Relaxed structures: Al4Hf2ZrC6

In Al4Hf2ZrC6, one Al atom in 16 (site 3 of 4) was replaced by Sn or Pb. All runs used one cell of 52 atoms, in which the atoms and the lattice relaxed.

Al4Hf2ZrC6 (R3m), relaxed in HSE03:
{"group": "R3m", "cell": {"a": 3.319, "c": 48.904}, "sites": [["Al", "3a", 0, 0, 0.1479], ["Al", "3a", 0, 0, 0.2318], ["Al", "3a", 0, 0, 0.7684], ["Al", "3a", 0, 0, 0.8522], ["C", "3a", 0, 0, 0.083], ["C", "3a", 0, 0, 0.1923], ["C", "3a", 0, 0, 0.3057], ["C", "3a", 0, 0, 0.6937], ["C", "3a", 0, 0, 0.8078], ["C", "3a", 0, 0, 0.9173], ["Hf", "3a", 0, 0, 0.6119], ["Hf", "3a", 0, 0, 0.9998], ["Zr", "3a", 0, 0, 0.3881]]}

Al4Hf2ZrC6 (R3m), relaxed in HSE06:
{"group": "R3m", "cell": {"a": 3.318, "c": 48.886}, "sites": [["Al", "3a", 0, 0, 0.1479], ["Al", "3a", 0, 0, 0.2317], ["Al", "3a", 0, 0, 0.7684], ["Al", "3a", 0, 0, 0.8522], ["C", "3a", 0, 0, 0.0829], ["C", "3a", 0, 0, 0.1923], ["C", "3a", 0, 0, 0.3057], ["C", "3a", 0, 0, 0.6937], ["C", "3a", 0, 0, 0.8078], ["C", "3a", 0, 0, 0.9174], ["Hf", "3a", 0, 0, 0.6119], ["Hf", "3a", 0, 0, 0.9998], ["Zr", "3a", 0, 0, 0.3881]]}

Sn substituting for Al (site 3 of 4) in Al4Hf2ZrC6 (R3m), 1 in 16, relaxed in r2SCAN:
{"group": "R3m", "cell": {"a": 6.657, "c": 49.268}, "sites": [["Al", "3a", 0, 0, 0.354], ["Al", "3a", 0, 0, 0.6483], ["Al", "3a", 0, 0, 0.7321], ["Al", "9b", 0.0012, 0.5006, 0.7322], ["Al", "9b", 0.0019, 0.501, 0.3532], ["Al", "9b", 0.0052, 0.5026, 0.6497], ["Al", "9b", 0.1671, 0.3342, 0.6016], ["C", "3a", 0, 0, 0.1932], ["C", "3a", 0, 0, 0.3105], ["C", "3a", 0, 0, 0.4169], ["C", "3a", 0, 0, 0.5828], ["C", "3a", 0, 0, 0.6928], ["C", "3a", 0, 0, 0.8052], ["C", "9b", 0, 0.5, 0.4171], ["C", "9b", 0.0001, 0.5, 0.3079], ["C", "9b", 0.0001, 0.5, 0.8052], ["C", "9b", 0.0008, 0.5004, 0.193], ["C", "9b", 0.0011, 0.5005, 0.6928], ["C", "9b", 0.0116, 0.5058, 0.5824], ["Hf", "3a", 0, 0, 0.1119], ["Hf", "3a", 0, 0, 0.4989], ["Hf", "9b", 0.1667, 0.3334, 0.8324], ["Hf", "9b", 0.1667, 0.3335, 0.4452], ["Sn", "3a", 0, 0, 0.2687], ["Zr", "3a", 0, 0, 0.8868], ["Zr", "9b", 0.1683, 0.3365, 0.2199]]}

Sn substituting for Al (site 3 of 4) in Al4Hf2ZrC6 (R3m), 1 in 16, relaxed in PBEsol:
{"group": "R3m", "cell": {"a": 6.633, "c": 49.026}, "sites": [["Al", "3a", 0, 0, 0.2674], ["Al", "3a", 0, 0, 0.352], ["Al", "3a", 0, 0, 0.6457], ["Al", "9b", 0.0007, 0.5003, 0.7322], ["Al", "9b", 0.1673, 0.3346, 0.6007], ["Al", "9b", 0.1676, 0.3352, 0.9798], ["Al", "9b", 0.1693, 0.3385, 0.6839], ["C", "3a", 0, 0, 0.1946], ["C", "3a", 0, 0, 0.3071], ["C", "3a", 0, 0, 0.4176], ["C", "3a", 0, 0, 0.5827], ["C", "3a", 0, 0, 0.6896], ["C", "3a", 0, 0, 0.8069], ["C", "9b", 0.1667, 0.3334, 0.9158], ["C", "9b", 0.1667, 0.3334, 0.528], ["C", "9b", 0.1667, 0.3334, 0.0256], ["C", "9b", 0.167, 0.3341, 0.1405], ["C", "9b", 0.1672, 0.3345, 0.6404], ["C", "9b", 0.1724, 0.3447, 0.7514], ["Hf", "3a", 0, 0, 0.501], ["Hf", "3a", 0, 0, 0.8877], ["Hf", "9b", 0.0001, 0.5001, 0.8878], ["Hf", "9b", 0.0001, 0.5001, 0.5009], ["Sn", "3a", 0, 0, 0.7317], ["Zr", "3a", 0, 0, 0.1136], ["Zr", "9b", 0.0029, 0.5015, 0.1137]]}

Sn substituting for Al (site 3 of 4) in Al4Hf2ZrC6 (R3m), 1 in 16, relaxed in HSE03:
{"group": "R3m", "cell": {"a": 6.648, "c": 49.229}, "sites": [["Al", "3a", 0, 0, 0.2679], ["Al", "3a", 0, 0, 0.3519], ["Al", "3a", 0, 0, 0.646], ["Al", "9b", 0.0009, 0.5004, 0.7318], ["Al", "9b", 0.1673, 0.3346, 0.6012], ["Al", "9b", 0.1676, 0.3353, 0.9801], ["Al", "9b", 0.1693, 0.3386, 0.6838], ["C", "3a", 0, 0, 0.1946], ["C", "3a", 0, 0, 0.3072], ["C", "3a", 0, 0, 0.4174], ["C", "3a", 0, 0, 0.583], ["C", "3a", 0, 0, 0.6897], ["C", "3a", 0, 0, 0.8065], ["C", "9b", 0.1667, 0.3333, 0.9161], ["C", "9b", 0.1667, 0.3334, 0.528], ["C", "9b", 0.1667, 0.3334, 0.0255], ["C", "9b", 0.167, 0.334, 0.1401], ["C", "9b", 0.1672, 0.3344, 0.6406], ["C", "9b", 0.172, 0.3441, 0.7511], ["Hf", "3a", 0, 0, 0.501], ["Hf", "3a", 0, 0, 0.8881], ["Hf", "9b", 0.0001, 0.5, 0.5008], ["Hf", "9b", 0.0001, 0.5001, 0.8882], ["Sn", "3a", 0, 0, 0.7314], ["Zr", "3a", 0, 0, 0.1131], ["Zr", "9b", 0.0032, 0.5016, 0.1133]]}

Sn substituting for Al (site 3 of 4) in Al4Hf2ZrC6 (R3m), 1 in 16, relaxed in HSE06:
{"group": "R3m", "cell": {"a": 6.645, "c": 49.213}, "sites": [["Al", "3a", 0, 0, 0.2679], ["Al", "3a", 0, 0, 0.3518], ["Al", "3a", 0, 0, 0.6461], ["Al", "9b", 0.0009, 0.5004, 0.7317], ["Al", "9b", 0.1673, 0.3346, 0.6012], ["Al", "9b", 0.1676, 0.3352, 0.9802], ["Al", "9b", 0.1693, 0.3386, 0.6838], ["C", "3a", 0, 0, 0.1946], ["C", "3a", 0, 0, 0.3073], ["C", "3a", 0, 0, 0.4174], ["C", "3a", 0, 0, 0.583], ["C", "3a", 0, 0, 0.6897], ["C", "3a", 0, 0, 0.8065], ["C", "9b", 0.1667, 0.3333, 0.9161], ["C", "9b", 0.1667, 0.3334, 0.528], ["C", "9b", 0.1667, 0.3334, 0.0256], ["C", "9b", 0.167, 0.334, 0.1401], ["C", "9b", 0.1672, 0.3344, 0.6406], ["C", "9b", 0.172, 0.3439, 0.7511], ["Hf", "3a", 0, 0, 0.501], ["Hf", "3a", 0, 0, 0.8881], ["Hf", "9b", 0.0001, 0.5, 0.5008], ["Hf", "9b", 0.0001, 0.5001, 0.8882], ["Sn", "3a", 0, 0, 0.7314], ["Zr", "3a", 0, 0, 0.1131], ["Zr", "9b", 0.0032, 0.5016, 0.1133]]}

Pb substituting for Al (site 3 of 4) in Al4Hf2ZrC6 (R3m), 1 in 16, relaxed in r2SCAN:
{"group": "R3m", "cell": {"a": 6.664, "c": 49.421}, "sites": [["Al", "3a", 0, 0, 0.2677], ["Al", "3a", 0, 0, 0.3519], ["Al", "3a", 0, 0, 0.6451], ["Al", "9b", 0.003, 0.5015, 0.732], ["Al", "9b", 0.1677, 0.3354, 0.6009], ["Al", "9b", 0.168, 0.3359, 0.9797], ["Al", "9b", 0.17, 0.34, 0.6831], ["C", "3a", 0, 0, 0.1949], ["C", "3a", 0, 0, 0.307], ["C", "3a", 0, 0, 0.4173], ["C", "3a", 0, 0, 0.5831], ["C", "3a", 0, 0, 0.6879], ["C", "3a", 0, 0, 0.8069], ["C", "9b", 0.0003, 0.5002, 0.6922], ["C", "9b", 0.1667, 0.3335, 0.9162], ["C", "9b", 0.1668, 0.3336, 0.5283], ["C", "9b", 0.1674, 0.3349, 0.1407], ["C", "9b", 0.1676, 0.3352, 0.6402], ["C", "9b", 0.1759, 0.3518, 0.7518], ["Hf", "3a", 0, 0, 0.5012], ["Hf", "3a", 0, 0, 0.888], ["Hf", "9b", 0.0002, 0.5001, 0.8882], ["Hf", "9b", 0.0002, 0.5001, 0.5012], ["Pb", "3a", 0, 0, 0.7308], ["Zr", "3a", 0, 0, 0.1139], ["Zr", "9b", 0.0031, 0.5015, 0.1137]]}

Pb substituting for Al (site 3 of 4) in Al4Hf2ZrC6 (R3m), 1 in 16, relaxed in PBEsol:
{"group": "R3m", "cell": {"a": 6.64, "c": 49.179}, "sites": [["Al", "3a", 0, 0, 0.1479], ["Al", "3a", 0, 0, 0.2328], ["Al", "3a", 0, 0, 0.8553], ["Al", "9b", 0.0021, 0.5011, 0.2329], ["Al", "9b", 0.0025, 0.5013, 0.8539], ["Al", "9b", 0.0067, 0.5034, 0.15], ["Al", "9b", 0.1679, 0.3359, 0.1008], ["C", "3a", 0, 0, 0.0822], ["C", "3a", 0, 0, 0.1931], ["C", "3a", 0, 0, 0.3053], ["C", "3a", 0, 0, 0.6929], ["C", "3a", 0, 0, 0.812], ["C", "3a", 0, 0, 0.9173], ["C", "9b", 0.0002, 0.5001, 0.9176], ["C", "9b", 0.0002, 0.5001, 0.3052], ["C", "9b", 0.0015, 0.5007, 0.6925], ["C", "9b", 0.0019, 0.501, 0.1933], ["C", "9b", 0.0177, 0.5089, 0.081], ["C", "9b", 0.1668, 0.3336, 0.1409], ["Hf", "3a", 0, 0, 0.6123], ["Hf", "3a", 0, 0, 0.9988], ["Hf", "9b", 0.1667, 0.3335, 0.9455], ["Hf", "9b", 0.1668, 0.3336, 0.3322], ["Pb", "3a", 0, 0, 0.7689], ["Zr", "3a", 0, 0, 0.3858], ["Zr", "9b", 0.1681, 0.3362, 0.7194]]}

Pb substituting for Al (site 3 of 4) in Al4Hf2ZrC6 (R3m), 1 in 16, relaxed in HSE03:
{"group": "R3m", "cell": {"a": 6.655, "c": 49.376}, "sites": [["Al", "3a", 0, 0, 0.1451], ["Al", "3a", 0, 0, 0.7678], ["Al", "3a", 0, 0, 0.852], ["Al", "9b", 0.0029, 0.5014, 0.232], ["Al", "9b", 0.1677, 0.3354, 0.101], ["Al", "9b", 0.1679, 0.3359, 0.4797], ["Al", "9b", 0.17, 0.34, 0.1832], ["C", "3a", 0, 0, 0.083], ["C", "3a", 0, 0, 0.1882], ["C", "3a", 0, 0, 0.3067], ["C", "3a", 0, 0, 0.6948], ["C", "3a", 0, 0, 0.8071], ["C", "3a", 0, 0, 0.9175], ["C", "9b", 0.0003, 0.5001, 0.1923], ["C", "9b", 0.1667, 0.3335, 0.4161], ["C", "9b", 0.1668, 0.3336, 0.0282], ["C", "9b", 0.1674, 0.3348, 0.6405], ["C", "9b", 0.1675, 0.3351, 0.1403], ["C", "9b", 0.1752, 0.3504, 0.2519], ["Hf", "3a", 0, 0, 0.0011], ["Hf", "3a", 0, 0, 0.388], ["Hf", "9b", 0.0002, 0.5001, 0.3882], ["Hf", "9b", 0.0002, 0.5001, 0.001], ["Pb", "3a", 0, 0, 0.2309], ["Zr", "3a", 0, 0, 0.6137], ["Zr", "9b", 0.0031, 0.5015, 0.6136]]}

Pb substituting for Al (site 3 of 4) in Al4Hf2ZrC6 (R3m), 1 in 16, relaxed in HSE06:
{"group": "R3m", "cell": {"a": 6.652, "c": 49.357}, "sites": [["Al", "3a", 0, 0, 0.148], ["Al", "3a", 0, 0, 0.2322], ["Al", "3a", 0, 0, 0.8548], ["Al", "9b", 0.0021, 0.501, 0.2323], ["Al", "9b", 0.0025, 0.5013, 0.8536], ["Al", "9b", 0.0066, 0.5033, 0.1501], ["Al", "9b", 0.1681, 0.3362, 0.1013], ["C", "3a", 0, 0, 0.0824], ["C", "3a", 0, 0, 0.1929], ["C", "3a", 0, 0, 0.3052], ["C", "3a", 0, 0, 0.6934], ["C", "3a", 0, 0, 0.8118], ["C", "3a", 0, 0, 0.917], ["C", "9b", 0.0001, 0.5001, 0.9172], ["C", "9b", 0.0003, 0.5001, 0.3052], ["C", "9b", 0.0014, 0.5007, 0.6929], ["C", "9b", 0.0017, 0.5009, 0.1931], ["C", "9b", 0.0169, 0.5084, 0.0814], ["C", "9b", 0.1668, 0.3336, 0.141], ["Hf", "3a", 0, 0, 0.612], ["Hf", "3a", 0, 0, 0.9989], ["Hf", "9b", 0.1667, 0.3335, 0.9451], ["Hf", "9b", 0.1667, 0.3335, 0.3323], ["Pb", "3a", 0, 0, 0.7691], ["Zr", "3a", 0, 0, 0.3863], ["Zr", "9b", 0.1682, 0.3364, 0.7198]]}
